Relaxed structures: Cu2ZnSnS4

A uniaxial stress strained Cu2ZnSnS4 along [001]. Positive strain is tensile. The atoms and the rest of the lattice relaxed, so that the only stress is the imposed one.

Cu2ZnSnS4 (I-4), -0.8% uniaxial strain along [001], relaxed in PBE (VASP):
{"group": "I-4", "cell": {"a": 5.486, "c": 10.849}, "sites": [["Cu", "2a", 0, 0, 0], ["Cu", "2d", 0, 0.5, 0.75], ["S", "8g", 0.2345, 0.242, 0.8706], ["Sn", "2b", 0, 0, 0.5], ["Zn", "2c", 0, 0.5, 0.25]]}

Cu2ZnSnS4 (I-4), +0.8% uniaxial strain along [001], relaxed in PBE (VASP):
{"group": "I-4", "cell": {"a": 5.453, "c": 11.024}, "sites": [["Cu", "2a", 0, 0, 0], ["Cu", "2d", 0, 0.5, 0.75], ["S", "8g", 0.2342, 0.242, 0.8708], ["Sn", "2b", 0, 0, 0.5], ["Zn", "2c", 0, 0.5, 0.25]]}

Cu2ZnSnS4 (I-4), +1.6% uniaxial strain along [001], relaxed in PBE (VASP):
{"group": "I-4", "cell": {"a": 5.437, "c": 11.112}, "sites": [["Cu", "2a", 0, 0, 0], ["Cu", "2d", 0, 0.5, 0.75], ["S", "8g", 0.2341, 0.242, 0.8709], ["Sn", "2b", 0, 0, 0.5], ["Zn", "2c", 0, 0.5, 0.25]]}

Cu2ZnSnS4 (I-4), +1.6% uniaxial strain along [001], other dimensions held, relaxed in PBE (VASP):
{"group": "I-4", "cell": {"a": 5.469, "c": 11.112}, "sites": [["Cu", "2a", 0, 0, 0], ["Cu", "2d", 0, 0.5, 0.75], ["S", "8g", 0.2345, 0.2423, 0.871], ["Sn", "2b", 0, 0, 0.5], ["Zn", "2c", 0, 0.5, 0.25]]}
